Relaxed structures: LiNbO3

The crystal structure of LiNbO3 at 12 GPa was changed from R-3c to C2/m, R3c or Cc. The composition was held, and the atoms and the lattice relaxed at 12 GPa within each structure's symmetry.

LiNbO3 (C2/m), at 12 GPa, relaxed in PBEsol (Quantum ESPRESSO):
{"group": "C2/m", "cell": {"a": 4.921, "b": 9.234, "c": 4.703, "beta": 105.65}, "sites": [["Li", "4h", 0, 0.3569, 0.5], ["Nb", "4g", 0, 0.1587, 0], ["O", "4i", 0.2241, 0, 0.229], ["O", "8j", 0.2498, 0.1949, 0.7526]]}

LiNbO3 (R3c), at 12 GPa, relaxed in PBEsol (Quantum ESPRESSO):
{"group": "R3c", "cell": {"a": 4.977, "c": 13.5}, "sites": [["Li", "6a", 0, 0, 0.2846], ["Nb", "6a", 0, 0, 0.499], ["O", "18b", 0.0333, 0.3496, 0.0628]]}

LiNbO3 (Cc), at 12 GPa, relaxed in PBEsol (Quantum ESPRESSO):
{"group": "Cc", "cell": {"a": 8.621, "b": 4.977, "c": 5.339, "beta": 122.56}, "sites": [["Li", "4a", 0.0459, 0.25, 0.8881], ["Nb", "4a", 0.2603, 0.25, 0.5313], ["O", "4a", 0.166, 0.0586, 0.7228], ["O", "4a", 0.3074, 0.4169, 0.2225], ["O", "4a", 0.4989, 0.1086, 0.7226]]}
